Relaxed structures: Ba2TiSnO6

In Ba2TiSnO6, every Ba atom was replaced by Ca, Sr or Pb. Each began in the structure of Ba2TiSnO6, and the atoms and the lattice relaxed within its symmetry.

Ca2TiSnO6 (Pmm2), unstable to distortion according to a learned potential, relaxed in PBE (VASP):
{"group": "Pmm2", "cell": {"a": 3.952, "b": 7.863, "c": 4.207}, "sites": [["Ca", "2g", 0, 0.2601, 0.1017], ["O", "1a", 0, 0, 0.4267], ["O", "1b", 0, 0.5, 0.4569], ["O", "1c", 0.5, 0, 0.9829], ["O", "1d", 0.5, 0.5, 0.9614], ["O", "2h", 0.5, 0.2599, 0.4427], ["Sn", "1c", 0.5, 0, 0.5057], ["Ti", "1d", 0.5, 0.5, 0.5375]]}

Pb2TiSnO6 (Pmm2), held on the lattice of Ba2TiSnO6, relaxed in PBE (VASP):
{"group": "Pmm2", "cell": {"a": 4.11, "b": 8.165, "c": 4.195}, "sites": [["O", "1a", 0, 0, 0.4486], ["O", "1b", 0, 0.5, 0.4522], ["O", "1c", 0.5, 0, 0.9923], ["O", "1d", 0.5, 0.5, 0.9527], ["O", "2h", 0.5, 0.2592, 0.4524], ["Pb", "2g", 0, 0.2567, 0.0839], ["Sn", "1c", 0.5, 0, 0.5082], ["Ti", "1d", 0.5, 0.5, 0.5332]]}
